Relaxed structures: KScRu2O6

In KScRu2O6 at 6 GPa, every Ru atom was replaced by Ti, Hf or Pb. Each began in the structure of KScRu2O6, and the atoms and the lattice relaxed at 6 GPa within its symmetry.

KScRu2O6 (P4/mmm), at 6 GPa, relaxed in PBEsol (VASP):
{"group": "P4/mmm", "cell": {"a": 3.856, "c": 7.403}, "sites": [["K", "1c", 0.5, 0.5, 0], ["O", "1a", 0, 0, 0], ["O", "1b", 0, 0, 0.5], ["O", "4i", 0, 0.5, 0.2974], ["Ru", "2g", 0, 0, 0.2488], ["Sc", "1d", 0.5, 0.5, 0.5]]}

KScTi2O6 (P4/mmm), at 6 GPa, relaxed in r2SCAN (VASP):
{"group": "P4/mmm", "cell": {"a": 3.809, "c": 7.571}, "sites": [["K", "1c", 0.5, 0.5, 0], ["O", "1a", 0, 0, 0], ["O", "1b", 0, 0, 0.5], ["O", "4i", 0, 0.5, 0.2876], ["Sc", "1d", 0.5, 0.5, 0.5], ["Ti", "2g", 0, 0, 0.2517]]}

KScTi2O6 (P4/mmm), at 6 GPa, relaxed in PBEsol (VASP):
{"group": "P4/mmm", "cell": {"a": 3.792, "c": 7.552}, "sites": [["K", "1c", 0.5, 0.5, 0], ["O", "1a", 0, 0, 0], ["O", "1b", 0, 0, 0.5], ["O", "4i", 0, 0.5, 0.2881], ["Sc", "1d", 0.5, 0.5, 0.5], ["Ti", "2g", 0, 0, 0.2518]]}

KScHf2O6 (P4/mmm), at 6 GPa, relaxed in r2SCAN (VASP):
{"group": "P4/mmm", "cell": {"a": 3.975, "c": 8.047}, "sites": [["Hf", "2g", 0, 0, 0.253], ["K", "1c", 0.5, 0.5, 0], ["O", "1a", 0, 0, 0], ["O", "1b", 0, 0, 0.5], ["O", "4i", 0, 0.5, 0.2963], ["Sc", "1d", 0.5, 0.5, 0.5]]}

KScHf2O6 (P4/mmm), at 6 GPa, relaxed in PBEsol (VASP):
{"group": "P4/mmm", "cell": {"a": 3.961, "c": 8.047}, "sites": [["Hf", "2g", 0, 0, 0.253], ["K", "1c", 0.5, 0.5, 0], ["O", "1a", 0, 0, 0], ["O", "1b", 0, 0, 0.5], ["O", "4i", 0, 0.5, 0.2978], ["Sc", "1d", 0.5, 0.5, 0.5]]}

KScPb2O6 (P4/mmm), at 6 GPa, relaxed in r2SCAN (VASP):
{"group": "P4/mmm", "cell": {"a": 4.058, "c": 8.404}, "sites": [["K", "1c", 0.5, 0.5, 0], ["O", "1a", 0, 0, 0], ["O", "1b", 0, 0, 0.5], ["O", "4i", 0, 0.5, 0.3146], ["Pb", "2g", 0, 0, 0.2513], ["Sc", "1d", 0.5, 0.5, 0.5]]}

KScPb2O6 (P4/mmm), at 6 GPa, relaxed in PBEsol (VASP):
{"group": "P4/mmm", "cell": {"a": 4.035, "c": 8.458}, "sites": [["K", "1c", 0.5, 0.5, 0], ["O", "1a", 0, 0, 0], ["O", "1b", 0, 0, 0.5], ["O", "4i", 0, 0.5, 0.3204], ["Pb", "2g", 0, 0, 0.251], ["Sc", "1d", 0.5, 0.5, 0.5]]}
